Hf2TaNb2C5 (C2/m)

The starting structure is that of HfC (Fm-3m), with 1/5 of the Hf replaced by Ta and 2/5 of the Hf replaced by Nb in one ordered arrangement.

How was it computed?
The geometry is from r2SCAN (VASP, 520 eV cutoff) under symmetry constraints. Values from PBEsol (VASP) and the machine-learned potential PET-OMat-S follow a separate relaxation.

Computing times, on virtual CPUs of a shared Intel Xeon server
Method | k-points | One run
r2SCAN (VASP) | 9×9×9 | not given
r2SCAN (GPAW) | 9×9×9 | 15 min on 8 CPUs
PBEsol (VASP) | 9×9×9 | not given
PET-OMat-S | n/a | under 1 s on 1 CPU
One run is the wall time to compute the 10-atom cell from scratch, at fixed geometry with those k-points, plus any analysis of its bands, orbitals and charges, which differs between methods.

The formation energy's elemental references include diamond-cubic C. The density of states is a broadened average over interpolated bands, and can be 20% or more from the value at the Fermi level itself. The k-mesh alone can make changes of about 3% in the density of states, so its trend here is hardly resolved.

Where are the atoms?
The crystal is monoclinic (C2/m). Its primitive cell in extended XYZ format, in Å:
10
Lattice="0 -3.2016 0 -5.319 1.6008 -0.0005 -1.4498 1.6008 -6.8398" pbc="T T T"
C 0 0 0
C -4.322 1.601 -5.466
C -1.978 0 -4.111
C -4.791 0 -2.73
C -2.446 -1.601 -1.374
Nb -3.869 0 -0.66
Nb -2.9 0 -6.18
Hf -5.805 0 -4.791
Hf -0.964 0 -2.049
Ta -3.384 1.601 -3.42

What does the calculation predict?
Property | r2SCAN | PBEsol | PET-OMat-S
Formation energy (eV/atom) | −0.924 | −0.829 | −0.771
Volume per atom (Å³) | 11.65 | 11.42 | 11.77
Bulk modulus (GPa) | n/a | n/a | 269
Density of states at E_F (states/eV per atom) | 0.31 | 0.31 | n/a

It has no band gap in r2SCAN.

What is known of its stability?
At 0 K, PET-OMat-S finds no imaginary vibration in a supercell of 80 atoms.